Relaxed structures: Th2CoAu3

In Th2CoAu3, every Co atom was replaced by Al, Pd or Pt. Each began in the structure of Th2CoAu3, and the atoms and the lattice relaxed within its symmetry.

Th2AlAu3 (P-6m2), unstable to distortion according to a learned potential, relaxed in PBEsol:
{"group": "P-6m2", "cell": {"a": 4.716, "c": 6.833}, "sites": [["Al", "1a", 0, 0, 0], ["Au", "1b", 0, 0, 0.5], ["Au", "1c", "1/3", "2/3", 0], ["Au", "1d", "1/3", "2/3", 0.5], ["Th", "2i", "2/3", "1/3", 0.2644]]}

Th2PdAu3 (P-6m2), relaxed in PBEsol:
{"group": "P-6m2", "cell": {"a": 4.697, "c": 6.783}, "sites": [["Au", "1b", 0, 0, 0.5], ["Au", "1c", "1/3", "2/3", 0], ["Au", "1d", "1/3", "2/3", 0.5], ["Pd", "1a", 0, 0, 0], ["Th", "2i", "2/3", "1/3", 0.2467]]}

Th2PtAu3 (P-6m2), unstable to distortion according to a learned potential, relaxed in PBEsol:
{"group": "P-6m2", "cell": {"a": 4.692, "c": 6.822}, "sites": [["Au", "1b", 0, 0, 0.5], ["Au", "1c", "1/3", "2/3", 0], ["Au", "1d", "1/3", "2/3", 0.5], ["Pt", "1a", 0, 0, 0], ["Th", "2i", "2/3", "1/3", 0.2415]]}

Th2PtAu3 (P-6m2), held on the lattice of Th2CoAu3, relaxed in r2SCAN:
{"group": "P-6m2", "cell": {"a": 4.65, "c": 7.104}, "sites": [["Au", "1b", 0, 0, 0.5], ["Au", "1c", "1/3", "2/3", 0], ["Au", "1d", "1/3", "2/3", 0.5], ["Pt", "1a", 0, 0, 0], ["Th", "2i", "2/3", "1/3", 0.2414]]}

Th2PtAu3 (P-6m2), held on the lattice of Th2CoAu3, relaxed in PBEsol:
{"group": "P-6m2", "cell": {"a": 4.594, "c": 6.964}, "sites": [["Au", "1b", 0, 0, 0.5], ["Au", "1c", "1/3", "2/3", 0], ["Au", "1d", "1/3", "2/3", 0.5], ["Pt", "1a", 0, 0, 0], ["Th", "2i", "2/3", "1/3", 0.2422]]}
